Relaxed structures: Mg2GaAl3O8

One point defect at a time was put into Mg2GaAl3O8: O vacancy (site 2 of 8); O vacancy (site 8 of 8). The perfect cell has 28 atoms. Its lattice was held, and the atoms relaxed.

A neutral O vacancy (site 2 of 8) in Mg2GaAl3O8 (Cm), 28-atom cell, relaxed in PBEsol (VASP):
27
Lattice="0 6.2264 0 0.5966 -3.1132 -5.3597 -8.4377 -1.5566 -0.0353" pbc="T T T"
Al -7.715 -1.557 -5.376
O -4.894 -1.556 -5.021
O -4.915 1.557 -5.007
Mg -2.283 -1.557 -4.761
Mg -2.271 1.557 -4.759
O -0.307 -1.569 -4.543
O -0.303 1.571 -4.541
O -7.016 -1.556 -3.488
Al -5.086 -1.557 -3.276
Al -5.045 1.557 -3.258
O -3.178 -1.559 -3.061
O -3.164 1.559 -3.056
Al -8.032 -0.011 -2.703
Al -8.03 3.124 -2.704
O -5.179 0.001 -2.437
O -5.185 3.113 -2.437
Mg -2.59 -0.006 -2.105
Mg -2.574 3.118 -2.103
O -0.63 -0.001 -1.893
O -0.607 3.114 -1.909
O -7.36 -0.002 -0.829
O -7.36 3.115 -0.828
Ga -5.379 -0.002 -0.605
Ga -5.379 3.115 -0.606
O -3.409 -0.004 -0.378
O -3.407 3.117 -0.38
Al -8.341 4.67 -0.049

A neutral O vacancy (site 8 of 8) in Mg2GaAl3O8 (Cm), 28-atom cell, relaxed in PBEsol (VASP):
27
Lattice="0 6.2264 0 0.5966 -3.1132 -5.3597 -8.4377 -1.5566 -0.0353" pbc="T T T"
Al -7.717 -1.524 -5.391
O -4.903 -1.499 -5.054
O -4.891 1.495 -5.054
Mg -2.234 -1.578 -4.744
Mg -2.283 1.579 -4.743
O -0.315 -1.544 -4.552
O -0.369 1.545 -4.505
O -7.02 -1.56 -3.49
O -7.03 1.562 -3.496
Al -5.132 -1.558 -3.281
Al -5.142 1.558 -3.281
O -3.186 -1.564 -3.074
O -3.21 1.568 -3.068
Al -8.09 -0.009 -2.707
Al -8.021 3.124 -2.669
O -5.162 -0.001 -2.429
O -5.198 3.114 -2.379
Mg -2.626 0.007 -2.115
Mg -2.575 3.11 -2.132
O -0.673 0.043 -1.923
O -0.664 3.065 -1.91
O -7.368 -0.004 -0.822
O -7.499 3.115 -0.837
Ga -5.432 -0.002 -0.604
Ga -4.762 3.106 -0.543
O -3.424 0.007 -0.373
Al -8.321 4.638 -0.043
